Relaxed structures: WPt6Ag

In WPt6Ag, one Ag atom in 4 was replaced by Li or Mg. All runs used one cell of 32 atoms, in which the atoms and the lattice relaxed.

WPt6Ag (P4/mmm), relaxed in r2SCAN:
{"group": "P4/mmm", "cell": {"a": 3.983, "c": 7.785}, "sites": [["Ag", "1b", 0, 0, 0.5], ["Pt", "1c", 0.5, 0.5, 0], ["Pt", "1d", 0.5, 0.5, 0.5], ["Pt", "4i", 0, 0.5, 0.2388], ["W", "1a", 0, 0, 0]]}

WPt6Ag (P4/mmm), relaxed in PBEsol:
{"group": "P4/mmm", "cell": {"a": 3.954, "c": 7.76}, "sites": [["Ag", "1b", 0, 0, 0.5], ["Pt", "1c", 0.5, 0.5, 0], ["Pt", "1d", 0.5, 0.5, 0.5], ["Pt", "4i", 0, 0.5, 0.2399], ["W", "1a", 0, 0, 0]]}

WPt6Ag (P4/mmm), relaxed in r2SCAN+SOC:
{"group": "P4/mmm", "cell": {"a": 3.98, "c": 7.787}, "sites": [["Ag", "1b", 0, 0, 0.5], ["Pt", "1c", 0.5, 0.5, 0], ["Pt", "1d", 0.5, 0.5, 0.5], ["Pt", "4i", 0, 0.5, 0.239], ["W", "1a", 0, 0, 0]]}

WPt6Ag (P4/mmm), relaxed in HSE06:
{"group": "P4/mmm", "cell": {"a": 3.982, "c": 7.728}, "sites": [["Ag", "1b", 0, 0, 0.5], ["Pt", "1c", 0.5, 0.5, 0], ["Pt", "1d", 0.5, 0.5, 0.5], ["Pt", "4i", 0, 0.5, 0.238], ["W", "1a", 0, 0, 0]]}

Li substituting for Ag in WPt6Ag (P4/mmm), 1 in 4, relaxed in r2SCAN:
{"group": "I4/mmm", "cell": {"a": 7.941, "c": 15.509}, "sites": [["Ag", "2b", 0, 0, 0.5], ["Ag", "4c", 0, 0.5, 0], ["Li", "2a", 0, 0, 0], ["Pt", "8f", 0.25, 0.25, 0.25], ["Pt", "8h", 0.2448, 0.2448, 0], ["Pt", "16n", 0, 0.2466, 0.129], ["Pt", "16n", 0, 0.2512, 0.37], ["W", "4d", 0, 0.5, 0.25], ["W", "4e", 0, 0, 0.2499]]}

Li substituting for Ag in WPt6Ag (P4/mmm), 1 in 4, relaxed in PBEsol:
{"group": "I4/mmm", "cell": {"a": 7.887, "c": 15.459}, "sites": [["Ag", "2b", 0, 0, 0.5], ["Ag", "4c", 0, 0.5, 0], ["Li", "2a", 0, 0, 0], ["Pt", "8f", 0.25, 0.25, 0.25], ["Pt", "8h", 0.2452, 0.2452, 0], ["Pt", "16n", 0, 0.2468, 0.1285], ["Pt", "16n", 0, 0.2511, 0.3706], ["W", "4d", 0, 0.5, 0.25], ["W", "4e", 0, 0, 0.2499]]}

Li substituting for Ag in WPt6Ag (P4/mmm), 1 in 4, relaxed in r2SCAN+SOC:
{"group": "I4/mmm", "cell": {"a": 7.936, "c": 15.509}, "sites": [["Ag", "2b", 0, 0, 0.5], ["Ag", "4c", 0, 0.5, 0], ["Li", "2a", 0, 0, 0], ["Pt", "8f", 0.25, 0.25, 0.25], ["Pt", "8h", 0.2449, 0.2449, 0], ["Pt", "16n", 0, 0.2466, 0.1289], ["Pt", "16n", 0, 0.2512, 0.3701], ["W", "4d", 0, 0.5, 0.25], ["W", "4e", 0, 0, 0.2499]]}

Li substituting for Ag in WPt6Ag (P4/mmm), 1 in 4, relaxed in HSE06:
{"group": "I4/mmm", "cell": {"a": 7.934, "c": 15.411}, "sites": [["Ag", "2b", 0, 0, 0.5], ["Ag", "4c", 0, 0.5, 0], ["Li", "2a", 0, 0, 0], ["Pt", "8f", 0.25, 0.25, 0.25], ["Pt", "8h", 0.2446, 0.2446, 0], ["Pt", "16n", 0, 0.2465, 0.1295], ["Pt", "16n", 0, 0.2514, 0.3696], ["W", "4d", 0, 0.5, 0.25], ["W", "4e", 0, 0, 0.2499]]}

Mg substituting for Ag in WPt6Ag (P4/mmm), 1 in 4, relaxed in r2SCAN:
{"group": "I4/mmm", "cell": {"a": 7.947, "c": 15.595}, "sites": [["Ag", "2b", 0, 0, 0.5], ["Ag", "4c", 0, 0.5, 0], ["Mg", "2a", 0, 0, 0], ["Pt", "8f", 0.25, 0.25, 0.25], ["Pt", "8h", 0.246, 0.246, 0], ["Pt", "16n", 0, 0.2478, 0.1301], ["Pt", "16n", 0, 0.251, 0.3696], ["W", "4d", 0, 0.5, 0.25], ["W", "4e", 0, 0, 0.2509]]}

Mg substituting for Ag in WPt6Ag (P4/mmm), 1 in 4, relaxed in PBEsol:
{"group": "I4/mmm", "cell": {"a": 7.896, "c": 15.538}, "sites": [["Ag", "2b", 0, 0, 0.5], ["Ag", "4c", 0, 0.5, 0], ["Mg", "2a", 0, 0, 0], ["Pt", "8f", 0.25, 0.25, 0.25], ["Pt", "8h", 0.2468, 0.2468, 0], ["Pt", "16n", 0, 0.2481, 0.1296], ["Pt", "16n", 0, 0.2508, 0.3702], ["W", "4d", 0, 0.5, 0.25], ["W", "4e", 0, 0, 0.2507]]}

Mg substituting for Ag in WPt6Ag (P4/mmm), 1 in 4, relaxed in r2SCAN+SOC:
{"group": "I4/mmm", "cell": {"a": 7.942, "c": 15.595}, "sites": [["Ag", "2b", 0, 0, 0.5], ["Ag", "4c", 0, 0.5, 0], ["Mg", "2a", 0, 0, 0], ["Pt", "8f", 0.25, 0.25, 0.25], ["Pt", "8h", 0.2462, 0.2462, 0], ["Pt", "16n", 0, 0.2477, 0.13], ["Pt", "16n", 0, 0.251, 0.3697], ["W", "4d", 0, 0.5, 0.25], ["W", "4e", 0, 0, 0.2509]]}

Mg substituting for Ag in WPt6Ag (P4/mmm), 1 in 4, relaxed in HSE06:
{"group": "I4/mmm", "cell": {"a": 7.943, "c": 15.493}, "sites": [["Ag", "2b", 0, 0, 0.5], ["Ag", "4c", 0, 0.5, 0], ["Mg", "2a", 0, 0, 0], ["Pt", "8f", 0.25, 0.25, 0.25], ["Pt", "8h", 0.2458, 0.2458, 0], ["Pt", "16n", 0, 0.2477, 0.1306], ["Pt", "16n", 0, 0.2512, 0.3692], ["W", "4d", 0, 0.5, 0.25], ["W", "4e", 0, 0, 0.2511]]}
